Relaxed structures: Sn3PtS8

Sheets with different numbers of (100) layers were taken from layered Sn3PtS8, stacked as in the bulk. Indices refer to the conventional cell of the ordered crystal (P2/m). On the hexagonal axes of the simpler crystal in which Sn and Pt aren't told apart, (100) is of the type {0001}. Each sheet stands free in vacuum, and its atoms and in-plane lattice relaxed.

Sn3PtS8 (P2/m), relaxed in rev-vdW-DF2 (VASP):
{"group": "P2/m", "cell": {"a": 5.71, "b": 3.661, "c": 12.631, "beta": 90.57}, "sites": [["Pt", "1b", 0, 0.5, 0], ["S", "2m", 0.2252, 0, 0.9285], ["S", "2m", 0.2615, 0, 0.4166], ["S", "2n", 0.2507, 0.5, 0.154], ["S", "2n", 0.2575, 0.5, 0.6705], ["Sn", "1f", 0, 0.5, 0.5], ["Sn", "2m", 0.0069, 0, 0.2474]]}

Sn3PtS8 (P2/m), relaxed in r2SCAN+D3(BJ) (VASP):
{"group": "P2/m", "cell": {"a": 5.805, "b": 3.632, "c": 12.524, "beta": 90.49}, "sites": [["Pt", "1b", 0, 0.5, 0], ["S", "2m", 0.2207, 0, 0.9279], ["S", "2m", 0.2536, 0, 0.4164], ["S", "2n", 0.243, 0.5, 0.1551], ["S", "2n", 0.2507, 0.5, 0.6699], ["Sn", "1f", 0, 0.5, 0.5], ["Sn", "2m", 0.0055, 0, 0.2475]]}

A sheet of Sn3PtS8 (P2/m), 1 layer, relaxed in HSE06+D3 (VASP):
12
Lattice="12.4669 0 0 0 3.6149 0 0 0 15.9863" pbc="T T F"
S 5.17 0 6.529
S 8.323 1.807 6.52
S 1.937 1.807 6.62
S 11.573 0 6.712
Sn 3.091 0 7.992
Sn 9.376 0 7.994
Pt 0 1.807 7.993
Sn 6.233 1.807 7.993
S 0.894 0 9.274
S 10.53 1.807 9.367
S 7.297 0 9.457
S 4.144 1.807 9.467

A sheet of Sn3PtS8 (P2/m), 1 layer, relaxed in rev-vdW-DF2 (VASP):
12
Lattice="12.5772 0 0 0 3.6455 0 0 0 15.9863" pbc="T T F"
S 5.216 0 6.499
S 8.392 1.823 6.487
S 1.949 1.823 6.596
S 11.681 0 6.691
Sn 3.123 0 7.993
Sn 9.454 0 7.993
Pt 0 1.823 7.993
Sn 6.289 1.823 7.993
S 0.896 0 9.295
S 10.628 1.823 9.39
S 7.361 0 9.488
S 4.185 1.823 9.5

A sheet of Sn3PtS8 (P2/m), 1 layer, relaxed in r2SCAN+D3(BJ) (VASP):
12
Lattice="12.5093 0 0 0 3.6265 0 0 0 15.9863" pbc="T T F"
S 5.189 0 6.519
S 8.349 1.813 6.507
S 1.947 1.813 6.609
S 11.609 0 6.698
Sn 3.104 0 7.993
Sn 9.405 0 7.993
Pt 0 1.813 7.993
Sn 6.255 1.813 7.993
S 0.9 0 9.288
S 10.562 1.813 9.378
S 7.321 0 9.467
S 4.161 1.813 9.479

A sheet of Sn3PtS8 (P2/m), 2 layers, relaxed in HSE06+D3 (VASP):
24
Lattice="12.4662 0 0 0 3.6156 0 0 0 21.6953" pbc="T T F"
S 5.168 0 6.375
S 8.34 1.808 6.384
S 1.93 1.808 6.486
S 11.576 0 6.596
Sn 3.092 0 7.849
Sn 6.237 1.808 7.833
Sn 9.38 0 7.871
Pt 0.005 1.808 7.875
S 0.906 0 9.148
S 10.533 1.808 9.247
S 7.289 0 9.302
S 4.152 1.808 9.312
S 5.233 0 12.393
S 1.99 1.808 12.448
S 8.37 1.808 12.384
S 11.616 0 12.547
Sn 3.142 0 13.825
Sn 9.43 0 13.846
Pt 0.051 1.808 13.82
Sn 6.285 1.808 13.862
S 0.946 0 15.1
S 10.592 1.808 15.209
S 7.354 0 15.32
S 4.183 1.808 15.311

A sheet of Sn3PtS8 (P2/m), 2 layers, relaxed in rev-vdW-DF2 (VASP):
24
Lattice="12.5983 0 0 0 3.6534 0 0 0 21.6953" pbc="T T F"
S 5.228 0 6.455
S 8.443 1.827 6.479
S 1.941 1.827 6.586
S 11.71 0 6.716
Sn 6.311 1.827 7.94
Sn 3.133 0 7.963
Sn 9.483 0 8.005
Pt 0.013 1.827 8.013
S 0.925 0 9.302
S 7.364 0 9.447
S 10.659 1.827 9.415
S 4.205 1.827 9.455
S 5.291 0 12.248
S 8.45 1.827 12.24
S 1.996 1.827 12.28
S 11.73 0 12.393
Sn 3.171 0 13.691
Sn 9.522 0 13.732
Pt 0.044 1.827 13.682
Sn 6.344 1.827 13.755
S 0.945 0 14.98
S 10.714 1.827 15.11
S 7.427 0 15.241
S 4.212 1.827 15.216

A sheet of Sn3PtS8 (P2/m), 2 layers, relaxed in r2SCAN+D3(BJ) (VASP):
24
Lattice="12.5125 0 0 0 3.6291 0 0 0 21.6953" pbc="T T F"
S 5.193 0 6.427
S 8.379 1.815 6.444
S 1.94 1.815 6.541
S 11.618 0 6.657
Sn 3.109 0 7.912
Sn 9.417 0 7.946
Pt 0.01 1.815 7.949
Sn 6.265 1.815 7.895
S 0.921 0 9.233
S 10.575 1.815 9.338
S 7.315 0 9.378
S 4.172 1.815 9.385
S 5.254 0 12.318
S 8.397 1.815 12.31
S 1.993 1.815 12.357
S 11.648 0 12.462
Sn 3.151 0 13.749
Pt 0.047 1.815 13.747
Sn 9.46 0 13.783
Sn 6.304 1.815 13.8
S 0.951 0 15.038
S 10.629 1.815 15.154
S 7.376 0 15.268
S 4.19 1.815 15.251
